Relaxed structures: CaF2

In CaF2, every Ca atom was replaced by Ni, Cu or Hg. Each began in the structure of CaF2, and the atoms and the lattice relaxed within its symmetry.

CaF2 (P42/mnm), relaxed in PBEsol (GPAW):
{"group": "P4_2/mnm", "cell": {"a": 5.158, "c": 3.547}, "sites": [["Ca", "2a", 0, 0, 0], ["F", "4f", 0.1924, 0.8076, 0.5]]}

CaF2 (P42/mnm), relaxed in PBEsol+U (our DFT code):
{"group": "P4_2/mnm", "cell": {"a": 5.155, "c": 3.541}, "sites": [["Ca", "2a", 0, 0, 0], ["F", "4f", 0.1925, 0.8075, 0.5]]}

NiF2 (P42/mnm), spin-polarized, not the ground state, relaxed in PBEsol (GPAW):
{"group": "P4_2/mnm", "cell": {"a": 4.626, "c": 3.077}, "sites": [["F", "4f", 0.1959, 0.8041, 0.5], ["Ni", "2a", 0, 0, 0]]}

NiF2 (P42/mnm), spin-polarized, not the ground state, relaxed in PBEsol+U (our DFT code):
{"group": "P4_2/mnm", "cell": {"a": 4.665, "c": 3.084}, "sites": [["F", "4f", 0.1961, 0.8039, 0.5], ["Ni", "2a", 0, 0, 0]]}

NiF2 (P42/mnm), spin-polarized, not the ground state, relaxed in r2SCAN (our DFT code):
{"group": "P4_2/mnm", "cell": {"a": 4.642, "c": 3.079}, "sites": [["F", "4f", 0.1963, 0.8037, 0.5], ["Ni", "2a", 0, 0, 0]]}

NiF2 (P42/mnm), spin-polarized, not the ground state, relaxed in HSE06 (our DFT code):
{"group": "P4_2/mnm", "cell": {"a": 4.677, "c": 3.092}, "sites": [["F", "4f", 0.1958, 0.8042, 0.5], ["Ni", "2a", 0, 0, 0]]}

CuF2 (P42/mnm), unstable to distortion according to a learned potential, relaxed in PBEsol+U (our DFT code):
{"group": "P4_2/mnm", "cell": {"a": 4.551, "c": 3.245}, "sites": [["Cu", "2a", 0, 0, 0], ["F", "4f", 0.2095, 0.7905, 0.5]]}

CuF2 (P42/mnm), unstable to distortion according to a learned potential, relaxed in r2SCAN (our DFT code):
{"group": "P4_2/mnm", "cell": {"a": 4.609, "c": 3.12}, "sites": [["Cu", "2a", 0, 0, 0], ["F", "4f", 0.2083, 0.7917, 0.5]]}

CuF2 (P42/mnm), unstable to distortion according to a learned potential, relaxed in HSE06 (our DFT code):
{"group": "P4_2/mnm", "cell": {"a": 4.566, "c": 3.262}, "sites": [["Cu", "2a", 0, 0, 0], ["F", "4f", 0.2124, 0.7876, 0.5]]}

HgF2 (P42/mnm), relaxed in PBEsol (GPAW) (doubtful):
{"group": "P4_2/mnm", "cell": {"a": 5.226, "c": 3.678}, "sites": [["F", "4f", 0.1914, 0.8086, 0.5], ["Hg", "2a", 0, 0, 0]]}

HgF2 (P42/mnm), relaxed in PBEsol+U (our DFT code):
{"group": "P4_2/mnm", "cell": {"a": 5.218, "c": 3.669}, "sites": [["F", "4f", 0.1916, 0.8084, 0.5], ["Hg", "2a", 0, 0, 0]]}

HgF2 (P42/mnm), relaxed in HSE06 (our DFT code):
{"group": "P4_2/mnm", "cell": {"a": 5.222, "c": 3.706}, "sites": [["F", "4f", 0.1941, 0.8059, 0.5], ["Hg", "2a", 0, 0, 0]]}
